Relaxed structures: TlGaSe2

A uniaxial stress strained TlGaSe2 along [010]. Positive strain is tensile. Indices refer to the conventional cell of the ordered crystal (I222). On the tetragonal axes of the simpler crystal in which Ga and Tl aren't told apart, [010] is of the type <100>. The atoms and the rest of the lattice relaxed, so that the only stress is the imposed one.

TlGaSe2 (I222), +1% uniaxial strain along [010], relaxed in PBE (VASP):
{"group": "I222", "cell": {"a": 6.79, "b": 7.994, "c": 8.159}, "sites": [["Ga", "2b", 0, 0.5, 0.5], ["Ga", "2c", 0, 0, 0.5], ["Se", "8k", 0.2209, 0.1758, 0.3327], ["Tl", "2a", 0, 0, 0], ["Tl", "2d", 0, 0.5, 0]]}

TlGaSe2 (I222), +2% uniaxial strain along [010], relaxed in PBE (VASP):
{"group": "I222", "cell": {"a": 6.781, "b": 8.073, "c": 8.123}, "sites": [["Ga", "2b", 0, 0.5, 0.5], ["Ga", "2c", 0, 0, 0.5], ["Se", "8k", 0.2211, 0.1747, 0.3322], ["Tl", "2a", 0, 0, 0], ["Tl", "2d", 0, 0.5, 0]]}

TlGaSe2 (I222), +3% uniaxial strain along [010], relaxed in PBE (VASP):
{"group": "I222", "cell": {"a": 6.773, "b": 8.086, "c": 8.152}, "sites": [["Ga", "2b", 0, 0.5, 0.5], ["Ga", "2d", 0, 0.5, 0], ["Se", "8k", 0.2213, 0.3317, 0.8265], ["Tl", "2a", 0, 0, 0], ["Tl", "2c", 0, 0, 0.5]]}

TlGaSe2 (I222), +3% uniaxial strain along [010], other dimensions held, relaxed in PBE (VASP):
{"group": "I222", "cell": {"a": 6.8, "b": 8.152, "c": 8.197}, "sites": [["Ga", "2b", 0, 0.5, 0.5], ["Ga", "2c", 0, 0, 0.5], ["Se", "8k", 0.2211, 0.1729, 0.3337], ["Tl", "2a", 0, 0, 0], ["Tl", "2d", 0, 0.5, 0]]}
